Y2TaPO8 (Cm)

This crystal was built from La2TaPO8 (Cm; itself made from LaTaO4 by substitution) by replacing La by Y.

How was it computed?
The DFT code relaxed the cell in PBE, with the DFT code's soft PAW datasets, plane waves to 420 eV, Gaussian smearing of 0.02 eV. That geometry also served for the hybrid PBEsol0. A copy was also relaxed with the machine-learned potential MACE-MPA-0.

Computing times, on virtual CPUs of a shared Intel Xeon (Granite Rapids) server
Method | k-points | One run
PBE | 6×6×5 | 40 s on 4 CPUs
PBEsol0 | 4×4×3 | 5.7 min on 1 CPU
MACE-MPA-0 | n/a | under 1 s on 1 CPU
One run is the wall time to compute the 12-atom cell from scratch, at fixed geometry with those k-points, plus any analysis of its bands, orbitals and charges, which differs between methods.

A machine-learned potential finds that this structure, once disturbed, distorts and gains at least 45 meV per atom. The formation energy's elemental references include orthorhombic P.

What does the calculation predict?
Property | PBE | PBEsol0 | MACE-MPA-0
Band gap (eV) | 2.78 | 5.01 | n/a
Formation energy (eV/atom) | −2.834 | n/a | −3.008
Volume per atom (Å³) | 11.84 | n/a | 11.92

In PBE the gap is indirect; the valence edge is mainly O p; the conduction edge is mainly Ta d.

What is known of its stability?
At 0 K, MACE-MPA-0 finds it unstable, with imaginary vibration at the zone centre (down to 445i cm⁻¹).

Where are the atoms?
data_Y2TaPO8
_symmetry_space_group_name_H-M 'Cm'
_symmetry_Int_Tables_number 8
_cell_length_a 14.69
_cell_length_b 3.765
_cell_length_c 5.149
_cell_angle_alpha 90
_cell_angle_beta 93.61
_cell_angle_gamma 90
loop_
_atom_site_label
_atom_site_fract_x
_atom_site_fract_y
_atom_site_fract_z
O1 0.0898 0 0.2145
O2 0.8998 0 0.7344
O3 0.5012 0 0.9439
O4 0.4643 0 0.4671
O5 0.3099 0 0.5569
O6 0.7057 0 0.116
O7 0.3424 0 0.0189
O8 0.6481 0 0.6137
P1 0.4085 0 0.7627
Y1 0.1966 0 0.8474
Y2 0.8514 0 0.3048
Ta1 0.5824 0 0.2865